Orthorhombic AuPb2Ga2 from first principles

This crystal was built from AuPb2Sn2 (Aea2; itself made from AuSn4 by substitution) by replacing Sn by Ga.

How was it computed?
We optimised the atoms and lattice with plane-wave PBE in VASP, keeping the symmetry. For comparison we relaxed it with the machine-learned potential SevenNet-0.

Computing times, on virtual CPUs of a shared server
Method | k-points | One run
PBE (VASP) | 5×6×6 | 2.5 min on 4 CPUs
SevenNet-0 | n/a | under 1 s on 1 CPU
One run is the wall time to compute the 10-atom cell from scratch, at fixed geometry with those k-points, plus any analysis of its bands, orbitals and charges, which differs between methods.

The density of states is a broadened average over interpolated bands, and can be 20% or more from the value at the Fermi level itself.

What does the calculation predict?
Formation energy (eV/atom): PBE gives −0.054, SevenNet-0 gives −0.066
Volume per atom (Å³): PBE gives 24.72, SevenNet-0 gives 24.96
Bulk modulus (GPa): SevenNet-0 gives 41
Density of states at E_F (states/eV per atom): PBE gives 0.48

It has no band gap in PBE, and the states at the Fermi level are mainly Pb p and Ga p.

What is known of its stability?
At 0 K, SevenNet-0 finds no imaginary vibration in a supercell of 80 atoms.

Where are the atoms?
The crystal is orthorhombic (Aea2). Its primitive cell in POSCAR format:
AuPb2Ga2
1.0
6.5605 0 0
0 3.3605 5.6057
0 -3.3605 5.6057
Ga Au Pb
4 2 4
Direct
0.1382 0.4621 0.7463
0.8618 0.7463 0.4621
0.3618 0.9621 0.2463
0.6382 0.2463 0.9621
0 0.0384 0.0384
0.5 0.5384 0.5384
0.325 0.0322 0.6808
0.675 0.6808 0.0322
0.175 0.5322 0.1808
0.825 0.1808 0.5322